Relaxed structures from a DFT study of Ce on Si's site in Si2ON2 (Cmc21)

They can include metastable forms and reference structures, such as a clean host or a free molecule. Learned potentials proposed many of the starting structures, and made any amorphous part.

A periodic cell (CeN32O16Si31, charge -3, net moment 1 μB), relaxed in HSE06:
80
Lattice="8.8846 -5.5009 0 -8.8846 -5.5009 0 0 -5.5009 -9.712" pbc="T T T"
Si 3.099 -12.824 -9.706
Si -1.616 -10.217 -9.71
Si 1.565 -10.187 -9.703
O -4.52 -12.54 -9.594
Ce 1.049 -15.122 -9.546
O -0.027 -9.932 -9.46
N -1.991 -11.741 -8.978
N 2.003 -11.686 -8.962
N 7.03 -11.714 -9.033
N 2.492 -8.952 -8.974
N 6.136 -8.986 -8.962
N -2.531 -8.949 -8.981
N 1.851 -6.264 -8.923
N -5.804 -8.728 -8.842
O 8.556 -10.194 -7.964
Si -1.263 -6.028 -7.415
Si -1.553 -11.871 -7.317
Si 1.614 -11.845 -7.287
Si 5.929 -9.122 -7.279
Si -2.734 -9.002 -7.261
Si 2.82 -9.049 -7.288
Si 1.583 -6.297 -7.288
Si -5.767 -9.024 -7.224
O 0.032 -12.235 -7.144
O 4.359 -9.391 -6.96
O -4.252 -9.38 -6.763
O 0.094 -6.752 -6.767
N -2.495 -13.095 -6.554
N -1.819 -10.329 -6.584
N -2.343 -7.503 -6.59
N 2.551 -13.043 -6.5
N -6.764 -10.296 -6.533
N 1.889 -10.305 -6.544
N 2.542 -7.541 -6.53
N 6.684 -10.392 -6.428
Si -2.816 -7.415 -4.962
Si -1.538 -10.18 -4.89
Si 6.048 -7.451 -4.883
Si 2.91 -7.407 -4.881
Si -1.605 -4.722 -4.874
Si 1.591 -4.672 -4.91
Si 1.59 -10.159 -4.849
Si -5.992 -7.409 -4.846
O -0.005 -4.415 -4.73
O 0.02 -9.837 -4.578
O -4.406 -7.125 -4.634
O 4.485 -7.104 -4.605
N -1.909 -11.707 -4.176
N -2.491 -8.942 -4.166
N 1.939 -11.693 -4.15
N -6.468 -8.9 -4.105
N 2.537 -8.905 -4.141
N 6.44 -8.941 -4.099
N -1.939 -6.213 -4.075
N 1.994 -6.164 -4.094
Si -2.956 -9.111 -2.511
Si 2.9 -9.096 -2.458
Si -7.338 -6.272 -2.46
Si 7.257 -6.326 -2.473
Si -1.576 -6.4 -2.423
Si 1.592 -6.353 -2.427
Si -2.822 -3.612 -2.442
Si 2.764 -3.54 -2.438
O -0.04 -12.047 -2.253
O -4.546 -9.282 -2.283
O 4.486 -9.377 -2.236
O 0.015 -6.704 -2.193
N 1.969 -10.305 -1.856
N -2.282 -10.45 -1.765
N 6.506 -7.66 -1.697
N -6.523 -7.574 -1.673
N -2.503 -7.64 -1.684
N -1.952 -4.888 -1.673
N 1.91 -4.831 -1.673
N 2.509 -7.588 -1.638
Si 7.274 -4.605 -0.091
Si -2.968 -7.48 -0.018
O 4.601 -6.764 -0.035
Si -2.781 -1.893 -0.04
Si 2.768 -1.879 -0.001

A periodic cell (CeN32O16Si31, charge +1, net moment 1 μB), relaxed in HSE06:
80
Lattice="8.8846 -5.5009 0 -8.8846 -5.5009 0 0 -5.5009 -9.712" pbc="T T T"
Si -3.029 -12.84 -9.671
Si -1.537 -10.196 -9.665
Si -2.812 -7.46 -9.706
O -4.589 -12.387 -9.529
Si 6.945 -10.116 -9.522
O 0.044 -9.926 -9.426
N 2.57 -14.429 -8.977
N 1.996 -11.743 -8.994
N 2.533 -8.981 -8.998
N 1.782 -6.256 -9.037
O -0.484 -15.15 -8.927
N -2.002 -11.684 -8.914
N 6.782 -11.669 -8.867
N -2.443 -8.936 -8.915
N 5.968 -8.881 -8.897
Si 1.586 -11.892 -7.321
Si -1.557 -11.836 -7.255
Si -5.974 -9.119 -7.342
Si 2.824 -9.099 -7.296
Si 1.516 -6.336 -7.295
Si -2.84 -9.096 -7.24
Si 5.894 -9.032 -7.175
Si -1.639 -6.309 -7.231
O 0.01 -12.216 -7.104
O -0.054 -6.64 -7.074
O -4.406 -9.455 -7.035
O 4.355 -9.386 -6.846
N 2.535 -13.117 -6.573
N -6.905 -10.362 -6.575
N 1.896 -10.356 -6.589
N 2.464 -7.572 -6.577
N -2.494 -13.041 -6.473
N -1.882 -10.317 -6.477
N 6.857 -10.301 -6.49
N -2.5 -7.585 -6.473
Si 1.619 -10.219 -4.902
Si -5.994 -7.511 -4.915
Si 2.933 -7.447 -4.924
Si 1.603 -4.746 -4.901
Si -1.499 -10.132 -4.81
Si -2.867 -7.418 -4.81
Si 6.078 -7.366 -4.794
Si -1.552 -4.664 -4.849
O 0.037 -4.429 -4.657
O -4.448 -7.151 -4.571
O 4.487 -7.068 -4.603
O 0.078 -9.808 -4.549
N 1.897 -11.796 -4.227
N 2.654 -8.997 -4.221
N -6.351 -9.021 -4.147
N 6.536 -8.863 -4.072
N 1.952 -6.265 -4.132
N -1.971 -6.151 -4.061
N -1.876 -11.627 -4.009
N -2.428 -8.903 -4.032
Si 3.118 -9.112 -2.579
Si -7.161 -6.381 -2.544
Si 1.554 -6.434 -2.471
Si 2.869 -3.692 -2.477
Si -2.885 -9.045 -2.385
Si -1.583 -6.345 -2.399
Si -2.642 -3.516 -2.407
Si 7.411 -6.221 -2.34
O -4.438 -9.458 -2.189
O 4.659 -9.169 -2.192
O -0.018 -6.811 -2.184
O 0.149 -11.732 -2.051
N 2.377 -10.464 -1.929
N -6.459 -7.703 -1.726
N 2.409 -7.746 -1.694
N 1.95 -4.934 -1.708
N 6.678 -7.562 -1.599
N -2.568 -7.532 -1.616
N -1.844 -4.824 -1.64
N -1.928 -10.233 -1.54
Ce 0.931 -9.649 -0.607
Si 2.814 -1.975 -0.07
Si 2.95 -7.471 -0.032
O 4.503 -7.089 -0.005
Si 1.604 -4.747 -0.025

A periodic cell (CeN32O16Si31, charge +2, net moment 2 μB), relaxed in HSE06:
80
Lattice="8.8846 -5.5009 0 -8.8846 -5.5009 0 0 -5.5009 -9.712" pbc="T T T"
Si -3.037 -12.844 -9.665
O 4.521 -12.641 -9.702
Si -1.533 -10.214 -9.666
Si -2.779 -7.472 -9.703
O -4.596 -12.387 -9.52
Si 6.932 -10.118 -9.514
O 0.044 -9.944 -9.416
N 1.752 -6.248 -9.059
O -0.46 -15.121 -8.986
N 2.534 -14.392 -8.956
N 1.993 -11.759 -8.988
N 2.528 -8.985 -8.995
N -2.003 -11.695 -8.911
N 6.789 -11.668 -8.865
N -2.419 -8.943 -8.915
N 5.967 -8.886 -8.89
Si 1.583 -11.887 -7.302
Si -1.558 -11.848 -7.252
Si -5.957 -9.13 -7.272
Si 2.821 -9.093 -7.291
Si 1.509 -6.331 -7.315
Si -2.813 -9.102 -7.245
Si 5.887 -9.035 -7.167
Si -1.64 -6.31 -7.224
O 0.013 -12.227 -7.104
O -4.395 -9.473 -7.096
O -0.055 -6.629 -7.078
O 4.348 -9.385 -6.837
N 2.535 -13.121 -6.565
N -6.908 -10.359 -6.571
N 1.894 -10.355 -6.581
N 2.456 -7.564 -6.582
N -2.494 -13.047 -6.466
N -1.875 -10.325 -6.474
N 6.854 -10.304 -6.489
N -2.495 -7.594 -6.473
Si 1.621 -10.213 -4.893
Si -5.986 -7.505 -4.897
Si 2.93 -7.437 -4.931
Si 1.59 -4.741 -4.892
Si -1.495 -10.139 -4.806
Si -2.858 -7.424 -4.808
Si 6.071 -7.372 -4.79
Si -1.556 -4.667 -4.846
O 0.031 -4.416 -4.656
O -4.44 -7.156 -4.574
O 4.481 -7.066 -4.599
O 0.081 -9.816 -4.526
N 1.918 -11.783 -4.207
N 2.648 -8.986 -4.214
N -6.35 -9.02 -4.143
N 6.524 -8.871 -4.067
N 1.945 -6.259 -4.134
N -1.96 -6.16 -4.059
N -1.878 -11.633 -4.009
N -2.425 -8.91 -4.03
Si 3.133 -9.102 -2.584
Si -7.149 -6.383 -2.529
Si 1.546 -6.425 -2.481
Si 2.879 -3.696 -2.472
Si -2.887 -9.048 -2.386
Si -1.579 -6.357 -2.397
Si -2.637 -3.529 -2.403
Si 7.406 -6.231 -2.348
O -4.433 -9.478 -2.179
O 4.661 -9.192 -2.168
O -0.013 -6.845 -2.172
O 0.153 -11.713 -2.057
N 2.355 -10.433 -1.897
N -6.448 -7.703 -1.723
N 2.422 -7.731 -1.702
N 1.951 -4.938 -1.702
N 6.685 -7.569 -1.599
N -2.563 -7.543 -1.609
N -1.834 -4.835 -1.64
N -1.907 -10.231 -1.539
Ce 0.785 -9.612 -0.798
Si 2.965 -7.408 -0.073
Si 2.804 -1.969 -0.06
Si 1.596 -4.741 -0.024

A periodic cell (CeN32O16Si31, charge +4), relaxed in HSE06:
80
Lattice="8.8846 -5.5009 0 -8.8846 -5.5009 0 0 -5.5009 -9.712" pbc="T T T"
Si -2.832 -12.927 -9.675
O 4.441 -12.545 -9.654
Si -1.601 -10.186 -9.687
O -0.213 -15.191 -9.603
O -4.395 -12.507 -9.642
Si 7.106 -10.19 -9.612
Si 1.517 -10.049 -9.605
O -0.037 -9.746 -9.526
N -1.888 -11.708 -8.931
N 6.851 -11.703 -8.914
N 1.961 -11.584 -8.924
N -2.556 -8.965 -8.936
N 6.209 -8.945 -8.901
N 2.458 -8.788 -8.898
N -6.045 -10.249 -8.838
N -6.53 -11.385 -8.717
Si -1.515 -11.868 -7.252
Si 1.61 -11.882 -7.259
Si -1.607 -6.353 -7.263
Si -5.978 -9.292 -7.183
Si -2.838 -9.131 -7.246
Si 2.858 -9.059 -7.222
Si 5.969 -9.083 -7.208
O -0.011 -6.709 -7.216
Si 1.528 -6.324 -7.123
O 0.051 -12.236 -7.047
O -4.401 -9.538 -6.972
O 4.405 -9.406 -6.936
N -6.334 -7.685 -6.621
N -2.493 -13.071 -6.505
N -1.834 -10.33 -6.509
N 1.923 -10.336 -6.522
N 6.946 -10.337 -6.511
N -2.491 -7.612 -6.507
N 2.492 -7.554 -6.47
N 1.838 -4.831 -6.397
Si -6.004 -7.506 -4.903
Si -2.871 -7.459 -4.851
Si -1.515 -10.197 -4.836
Si 1.64 -10.199 -4.84
Si 2.929 -7.404 -4.826
Si 6.026 -7.415 -4.841
Si -1.61 -4.685 -4.835
Si 1.495 -4.667 -4.759
O -4.447 -7.219 -4.592
O 4.471 -7.03 -4.552
O 0.063 -9.832 -4.408
O -0.056 -4.399 -4.447
N 1.954 -11.76 -4.175
N -1.899 -11.7 -4.088
N -2.433 -8.951 -4.062
N 2.58 -8.931 -4.101
N 6.368 -8.935 -4.096
N -1.991 -6.2 -4.084
N 1.943 -6.188 -4.081
N -6.433 -8.957 -4.037
Si 3.04 -9.11 -2.454
Si -7.258 -6.326 -2.492
Si 1.557 -6.337 -2.475
Si -2.917 -9.083 -2.437
Si -1.618 -6.322 -2.436
Si 7.305 -6.342 -2.426
Si -2.782 -3.582 -2.423
Si 2.867 -3.578 -2.394
O 0.024 -11.791 -2.153
O -0.002 -6.72 -2.196
O -4.46 -9.329 -2.125
O 4.549 -9.333 -2.068
N 1.999 -10.292 -1.868
Ce 0.179 -9.158 -1.802
N 2.394 -7.634 -1.676
N -1.925 -4.855 -1.655
N -2.017 -10.332 -1.646
N -2.326 -7.67 -1.619
N -6.51 -7.606 -1.626
N 6.521 -7.611 -1.64
N 2.168 -4.993 -1.503
Si 2.99 -6.663 -0.401
Si -2.846 -1.967 -0.002
Si 2.943 -1.865 -0.031

A periodic cell (CeN32O16Si31, charge -4, net moment 2 μB), relaxed in HSE06:
80
Lattice="8.8846 -5.5009 0 -8.8846 -5.5009 0 0 -5.5009 -9.712" pbc="T T T"
Si 3.047 -12.861 -9.665
O 4.569 -12.35 -9.68
Si -1.61 -10.237 -9.679
Si 7.171 -10.045 -9.693
Si -2.79 -7.437 -9.67
Si 2.942 -7.403 -9.664
Ce 0.922 -15.112 -9.621
Si 1.582 -10.19 -9.649
O -4.361 -12.603 -9.548
O -0.012 -9.911 -9.439
N 7.023 -11.727 -9.023
N -1.978 -11.722 -8.914
N 1.991 -11.698 -8.908
N 5.873 -9.143 -8.906
N -2.545 -8.996 -8.948
N 2.561 -8.988 -8.912
N 1.966 -6.282 -8.917
N -5.952 -8.775 -8.827
Si -0.918 -5.604 -7.72
Si -1.55 -11.884 -7.276
Si 1.629 -6.332 -7.301
Si 1.615 -11.895 -7.236
Si -5.816 -9.103 -7.22
Si -2.824 -9.089 -7.218
Si 2.841 -9.103 -7.218
Si 5.877 -9.137 -7.228
O 0.035 -12.289 -7.059
O -4.338 -9.658 -6.874
O 0.068 -6.658 -6.879
O 4.356 -9.445 -6.729
N -2.53 -13.091 -6.527
N -1.812 -10.359 -6.528
N 1.884 -10.354 -6.493
N -6.852 -10.318 -6.506
N 6.921 -10.293 -6.53
N -6.304 -7.595 -6.459
N -2.628 -7.623 -6.531
N 2.516 -7.587 -6.482
Si -2.887 -7.48 -4.933
Si -1.584 -4.755 -4.892
Si 1.588 -4.721 -4.859
Si -1.543 -10.204 -4.845
Si 1.584 -10.211 -4.797
Si -6.001 -7.469 -4.793
Si 6.054 -7.464 -4.843
Si 2.909 -7.45 -4.837
O 4.483 -7.131 -4.563
O 0.004 -4.453 -4.636
O 0.021 -9.867 -4.527
O -4.449 -7.174 -4.468
N 1.912 -11.755 -4.113
N -1.904 -11.729 -4.094
N -6.452 -8.965 -4.056
N -2.497 -8.987 -4.123
N 2.539 -8.951 -4.102
N 6.439 -8.974 -4.093
N -1.984 -6.226 -4.115
N 1.998 -6.208 -4.054
Si -2.93 -9.111 -2.482
Si -1.635 -6.396 -2.454
Si 2.897 -9.123 -2.418
Si -7.286 -6.352 -2.404
Si 1.557 -6.376 -2.392
Si 7.313 -6.335 -2.389
Si -2.811 -3.609 -2.416
Si 2.828 -3.615 -2.392
O -0.029 -6.684 -2.255
O 4.387 -3.999 -2.255
O 0.009 -12.148 -2.178
O 4.489 -9.358 -2.203
N 1.982 -10.356 -1.84
N -2.668 -7.569 -1.781
N -2.051 -10.351 -1.706
N 6.481 -7.642 -1.651
N -1.936 -4.881 -1.658
N -6.401 -7.624 -1.636
N 2.46 -7.623 -1.6
N 1.917 -4.867 -1.622
O -1.013 -8.417 -0.163
Si -2.715 -7.61 -0.008

A periodic cell (CeN32O16Si31, charge +3, net moment 1 μB), relaxed in HSE06:
80
Lattice="8.8846 -5.5009 0 -8.8846 -5.5009 0 0 -5.5009 -9.712" pbc="T T T"
Si -2.852 -12.931 -9.68
Si -1.601 -10.187 -9.685
Si -2.84 -7.464 -9.709
O 4.441 -12.565 -9.641
O -4.412 -12.497 -9.63
Si 7.146 -10.188 -9.584
Si 1.525 -10.055 -9.618
O -0.208 -15.244 -9.453
O -0.033 -9.769 -9.512
N -1.907 -11.707 -8.934
N 6.821 -11.703 -8.892
N 1.971 -11.592 -8.939
N -2.546 -8.963 -8.931
N 6.181 -8.948 -8.907
N 2.457 -8.788 -8.906
N -6.04 -10.265 -8.833
N -6.547 -11.386 -8.723
Si -1.522 -11.865 -7.26
Si 1.611 -11.883 -7.274
Si -1.622 -6.35 -7.258
Si -5.981 -9.298 -7.194
Si -2.838 -9.128 -7.244
Si 2.852 -9.058 -7.231
Si 5.963 -9.074 -7.217
O -0.026 -6.705 -7.191
O 0.048 -12.224 -7.072
Si 1.513 -6.322 -7.132
O -4.404 -9.529 -6.978
O 4.399 -9.385 -6.926
N -6.345 -7.693 -6.634
N -2.486 -13.069 -6.502
N -1.848 -10.333 -6.507
N 1.933 -10.345 -6.535
N 6.922 -10.335 -6.505
N -2.49 -7.617 -6.493
N 2.471 -7.558 -6.477
N 1.847 -4.839 -6.398
Si -6.016 -7.512 -4.912
Si -1.512 -10.19 -4.834
Si 1.64 -10.209 -4.848
Si -2.876 -7.463 -4.838
Si 2.926 -7.42 -4.832
Si 6.033 -7.402 -4.837
Si -1.617 -4.681 -4.835
Si 1.497 -4.68 -4.765
O -4.457 -7.224 -4.611
O 4.47 -7.031 -4.578
O 0.066 -9.828 -4.465
O -0.056 -4.41 -4.47
N 1.941 -11.775 -4.193
N -1.907 -11.685 -4.076
N -2.43 -8.947 -4.053
N 2.595 -8.948 -4.117
N 6.39 -8.917 -4.092
N -2.009 -6.189 -4.077
N 1.943 -6.199 -4.087
N -6.433 -8.968 -4.049
Si 3.047 -9.15 -2.457
Si -7.24 -6.308 -2.488
Si 1.564 -6.333 -2.477
Si -2.909 -9.091 -2.418
Si -1.625 -6.309 -2.428
Si 7.321 -6.317 -2.408
Si -2.761 -3.556 -2.419
Si 2.866 -3.581 -2.403
O 0.037 -11.825 -2.175
O -0.004 -6.647 -2.195
O -4.462 -9.33 -2.146
O 4.574 -9.273 -2.087
N 2.113 -10.355 -1.839
Ce 0.18 -9.12 -1.754
N 2.423 -7.623 -1.703
N -2.048 -10.343 -1.615
N -6.519 -7.627 -1.638
N -2.366 -7.642 -1.626
N 6.546 -7.6 -1.626
N -1.927 -4.839 -1.65
N 2.168 -4.983 -1.513
Si 3.001 -6.686 -0.412
Si 2.929 -1.859 -0.05

A periodic cell (CeN32O16Si31, charge -2), relaxed in HSE06:
80
Lattice="8.8846 -5.5009 0 -8.8846 -5.5009 0 0 -5.5009 -9.712" pbc="T T T"
Si 3.034 -12.831 -9.704
O 4.56 -12.346 -9.672
Si 1.56 -10.166 -9.709
Ce 0.989 -15.164 -9.621
O -4.494 -12.558 -9.556
O -0.029 -9.905 -9.465
N 7.007 -11.752 -9.028
N -1.969 -11.736 -8.976
N 1.983 -11.667 -8.962
N -2.542 -8.965 -8.984
N 6.227 -8.977 -8.965
N 2.483 -8.931 -8.974
N -6.001 -8.765 -8.86
N 1.869 -6.224 -8.939
O 8.527 -10.198 -8.102
Si -1.311 -6.096 -7.4
Si -1.552 -11.86 -7.309
Si 1.608 -11.829 -7.284
Si 5.959 -9.108 -7.277
Si -2.745 -9.01 -7.266
Si 2.836 -9.046 -7.295
Si 1.601 -6.293 -7.291
Si -5.824 -9.027 -7.225
O 0.03 -12.224 -7.127
O 4.386 -9.391 -7.006
O -4.286 -9.353 -6.833
O 0.097 -6.718 -6.799
N -1.838 -10.325 -6.572
N -2.34 -7.508 -6.586
N -2.492 -13.085 -6.547
N 2.552 -13.031 -6.507
N -6.793 -10.294 -6.526
N 1.901 -10.295 -6.547
N 2.554 -7.536 -6.537
N 6.745 -10.374 -6.445
Si -1.538 -10.178 -4.881
Si 1.593 -10.156 -4.856
Si -5.977 -7.407 -4.851
Si -2.806 -7.414 -4.947
Si 2.908 -7.401 -4.879
Si 6.044 -7.441 -4.874
Si -1.59 -4.708 -4.867
Si 1.596 -4.665 -4.892
O 0.004 -4.388 -4.71
O 0.023 -9.84 -4.581
O -4.393 -7.116 -4.639
O 4.481 -7.091 -4.603
N -1.911 -11.701 -4.155
N 1.95 -11.689 -4.154
N -2.487 -8.941 -4.152
N -6.432 -8.902 -4.104
N 2.539 -8.904 -4.144
N 6.423 -8.941 -4.103
N -1.923 -6.205 -4.08
N 1.986 -6.165 -4.09
Si -2.921 -9.109 -2.488
Si 2.889 -9.094 -2.463
Si -7.33 -6.297 -2.474
Si 7.276 -6.335 -2.461
Si -1.573 -6.385 -2.425
Si 1.586 -6.341 -2.425
Si -2.84 -3.613 -2.446
Si 2.804 -3.545 -2.435
O -4.508 -9.326 -2.253
O -0.026 -12.094 -2.235
O 4.467 -9.389 -2.219
O 0.013 -6.701 -2.175
N 1.926 -10.302 -1.866
N -2.169 -10.415 -1.725
N -6.47 -7.562 -1.681
N -2.489 -7.63 -1.68
N 6.465 -7.645 -1.702
N -1.953 -4.876 -1.677
N 1.918 -4.821 -1.675
N 2.481 -7.597 -1.633
Si -2.94 -7.47 -0.017
Si -1.609 -4.714 -0.004
Si 7.287 -4.67 -0.024
Si -2.811 -1.929 -0.042
Si 2.79 -1.869 -0.003

A periodic cell (CeN32O16Si31, charge +4), relaxed in DD-RSH-CAM:
80
Lattice="8.8846 -5.5009 0 -8.8846 -5.5009 0 0 -5.5009 -9.712" pbc="T T T"
Si -2.85 -12.927 -9.674
O -4.414 -12.565 -9.652
Si -1.602 -10.19 -9.688
O -0.233 -15.192 -9.636
Si 7.101 -10.181 -9.618
Si 1.524 -10.072 -9.596
O -0.03 -9.833 -9.543
N -1.938 -11.693 -8.923
N 6.838 -11.685 -8.91
N 2.005 -11.587 -8.911
N -2.512 -8.941 -8.934
N 6.227 -8.935 -8.896
N 2.428 -8.794 -8.883
N -6.044 -10.284 -8.808
N -6.518 -11.408 -8.688
Si -1.524 -11.853 -7.257
Si 1.614 -11.885 -7.257
Si -2.821 -9.109 -7.251
Si -1.607 -6.33 -7.264
Si -5.965 -9.299 -7.169
Si 2.849 -9.061 -7.214
Si 5.968 -9.066 -7.21
O -0.011 -6.622 -7.226
O 0.046 -12.168 -7.095
Si 1.533 -6.325 -7.106
O -4.389 -9.463 -7.018
O 4.403 -9.335 -6.964
N -6.38 -7.709 -6.601
N -2.463 -13.071 -6.496
N 1.958 -10.357 -6.504
N -1.86 -10.327 -6.5
N 6.908 -10.334 -6.499
N -2.452 -7.606 -6.498
N 2.44 -7.581 -6.445
N 1.906 -4.862 -6.362
Si -6.016 -7.522 -4.893
Si -2.872 -7.46 -4.853
Si -1.519 -10.197 -4.834
Si 1.642 -10.214 -4.832
Si 2.923 -7.422 -4.819
Si 6.034 -7.421 -4.841
Si -1.613 -4.693 -4.834
Si 1.508 -4.69 -4.746
O -4.452 -7.288 -4.642
O 4.471 -7.102 -4.594
O -0.05 -4.48 -4.497
O 0.063 -9.878 -4.426
N 1.979 -11.763 -4.155
N -1.932 -11.684 -4.08
N 2.548 -8.93 -4.084
N 6.419 -8.92 -4.083
N -2.03 -6.19 -4.069
N 1.977 -6.192 -4.052
N -6.469 -8.956 -4.014
N -2.404 -8.935 -4.05
Si -7.256 -6.316 -2.479
Si 1.554 -6.343 -2.461
Si -2.925 -9.067 -2.436
Si 3.039 -9.109 -2.449
Si -1.625 -6.318 -2.431
Si 7.303 -6.326 -2.428
Si -2.768 -3.567 -2.421
Si 2.857 -3.572 -2.382
O 0.021 -11.734 -2.191
O -4.469 -9.277 -2.159
O -0.008 -6.719 -2.226
O 4.557 -9.265 -2.117
N 2.013 -10.291 -1.863
Ce 0.181 -9.178 -1.806
N 2.375 -7.641 -1.662
N -2.039 -10.323 -1.647
N -2.333 -7.66 -1.613
N -6.541 -7.61 -1.608
N 6.561 -7.608 -1.634
N -1.942 -4.855 -1.649
N 2.18 -5.002 -1.491
Si 3.005 -6.675 -0.402
O 4.462 -7.051 -0.002
Si -2.829 -1.956 -0.008
Si 2.928 -1.882 -0.018

A periodic cell (CeN32O16Si31, charge +3, net moment 1 μB), relaxed in DD-RSH-CAM:
80
Lattice="8.8846 -5.5009 0 -8.8846 -5.5009 0 0 -5.5009 -9.712" pbc="T T T"
Si -2.858 -12.933 -9.679
O 4.457 -12.581 -9.694
Si -1.604 -10.193 -9.685
O -4.422 -12.556 -9.646
Si 7.133 -10.191 -9.593
Si 1.531 -10.07 -9.611
O -0.228 -15.277 -9.501
O -0.027 -9.845 -9.535
N -1.945 -11.697 -8.924
N 6.801 -11.693 -8.882
N 2.011 -11.588 -8.926
N -2.51 -8.947 -8.927
N 6.208 -8.938 -8.9
N 2.429 -8.79 -8.891
N -6.041 -10.289 -8.804
N -6.53 -11.414 -8.692
Si -1.527 -11.852 -7.261
Si 1.616 -11.88 -7.271
Si -1.622 -6.334 -7.255
Si -5.973 -9.303 -7.177
Si -2.827 -9.111 -7.246
Si 2.846 -9.057 -7.223
Si 5.966 -9.062 -7.217
O -0.025 -6.628 -7.2
O 0.047 -12.157 -7.112
Si 1.519 -6.323 -7.114
O -4.396 -9.462 -7.018
O 4.399 -9.319 -6.957
N -6.385 -7.711 -6.616
N -2.455 -13.072 -6.494
N 1.968 -10.36 -6.518
N -1.877 -10.335 -6.499
N 6.891 -10.336 -6.493
N -2.456 -7.615 -6.484
N 2.431 -7.58 -6.452
N 1.901 -4.864 -6.368
Si -6.024 -7.522 -4.903
Si -1.519 -10.196 -4.833
Si 1.639 -10.22 -4.841
Si -2.874 -7.468 -4.839
Si 2.918 -7.434 -4.822
Si 6.039 -7.412 -4.838
Si -1.619 -4.691 -4.833
Si 1.507 -4.696 -4.752
O -4.458 -7.291 -4.652
O 4.47 -7.103 -4.615
O 0.061 -9.88 -4.495
O -0.052 -4.483 -4.514
N 1.97 -11.771 -4.175
N -1.939 -11.676 -4.069
N 2.557 -8.943 -4.096
N 6.433 -8.909 -4.081
N -2.043 -6.183 -4.064
N 1.977 -6.195 -4.061
N -6.467 -8.961 -4.029
N -2.404 -8.938 -4.04
Si 3.04 -9.144 -2.451
Si -7.24 -6.3 -2.478
Si 1.564 -6.329 -2.464
Si -2.913 -9.081 -2.418
Si -1.631 -6.304 -2.425
Si 7.321 -6.308 -2.411
Si 2.857 -3.57 -2.393
Si -2.756 -3.545 -2.418
O 0.034 -11.778 -2.216
O -4.468 -9.269 -2.179
O -0.008 -6.627 -2.226
O 4.572 -9.206 -2.139
N 2.127 -10.356 -1.832
Ce 0.184 -9.108 -1.775
N 2.407 -7.62 -1.687
N -2.072 -10.343 -1.617
N -6.544 -7.625 -1.62
N -2.354 -7.641 -1.618
N 6.579 -7.601 -1.619
N -1.954 -4.842 -1.642
N 2.183 -4.986 -1.502
Si 3.013 -6.691 -0.41
Si -2.828 -1.957 -0.001
Si 2.92 -1.871 -0.037

A periodic cell (CeN32O16Si31, charge -1, net moment 1 μB), relaxed in DD-RSH-CAM:
80
Lattice="8.8846 -5.5009 0 -8.8846 -5.5009 0 0 -5.5009 -9.712" pbc="T T T"
Si -3.071 -12.875 -9.687
Si -1.562 -10.22 -9.67
Si -2.799 -7.457 -9.711
O -4.605 -12.449 -9.61
Si 6.922 -10.117 -9.501
O 0.026 -10.007 -9.48
N 2.039 -11.729 -8.982
N 2.519 -8.989 -8.991
N 1.744 -6.31 -9.005
N -2.042 -11.704 -8.916
N -6.091 -8.852 -8.917
N -2.442 -8.943 -8.906
N 5.88 -8.906 -8.911
O -0.641 -15.122 -8.81
N 6.769 -11.685 -8.846
Si 1.516 -6.319 -7.367
Si -1.547 -11.851 -7.274
Si 1.614 -11.89 -7.322
Si -5.905 -9.106 -7.306
Si 2.802 -9.073 -7.3
O 0.026 -12.168 -7.154
Si -2.811 -9.089 -7.223
Si 5.869 -9.033 -7.194
Si -1.615 -6.282 -7.223
O -0.053 -6.516 -6.977
O -4.354 -9.407 -6.924
O 4.333 -9.305 -6.839
N -6.859 -10.356 -6.573
N 1.927 -10.365 -6.579
N 2.401 -7.577 -6.563
N -2.454 -13.063 -6.479
N 2.522 -13.121 -6.545
N -1.879 -10.339 -6.484
N 6.773 -10.317 -6.463
N -2.441 -7.593 -6.46
Si 1.629 -10.231 -4.897
Si -6.007 -7.523 -4.899
Si 2.908 -7.454 -4.938
Si 1.602 -4.757 -4.918
Si -1.567 -4.682 -4.854
Si -1.498 -10.162 -4.816
Si -2.86 -7.443 -4.813
Si 6.072 -7.387 -4.809
O 4.483 -7.128 -4.677
O 0.023 -4.497 -4.706
O 0.073 -9.877 -4.601
O -4.442 -7.233 -4.607
N 1.911 -11.801 -4.238
N 2.605 -8.976 -4.214
N -6.401 -9.017 -4.129
N 6.568 -8.863 -4.066
N 1.987 -6.248 -4.117
N -1.917 -11.636 -4.01
N -2.397 -8.918 -4.028
N -2.01 -6.156 -4.049
Si 3.078 -9.118 -2.57
Si -7.147 -6.359 -2.543
Si 1.573 -6.423 -2.458
Si 2.852 -3.661 -2.46
Si -2.88 -9.064 -2.384
Si -1.591 -6.342 -2.396
Si -2.661 -3.502 -2.41
O 4.644 -9.042 -2.282
Si 7.423 -6.226 -2.341
O 0.14 -11.736 -2.155
O -4.446 -9.391 -2.249
O -0.017 -6.691 -2.232
N 2.483 -10.517 -1.985
N -6.504 -7.709 -1.713
N 2.408 -7.725 -1.681
N 1.982 -4.932 -1.69
N -2.523 -7.563 -1.612
N 6.727 -7.584 -1.587
N -1.926 -4.838 -1.63
N -1.992 -10.278 -1.527
Ce 1.056 -9.753 -0.368
O 4.546 -7.041 -0.107
Si 3.002 -7.444 -0.04
Si 1.614 -4.744 -0.016
Si 2.728 -1.917 -0.032
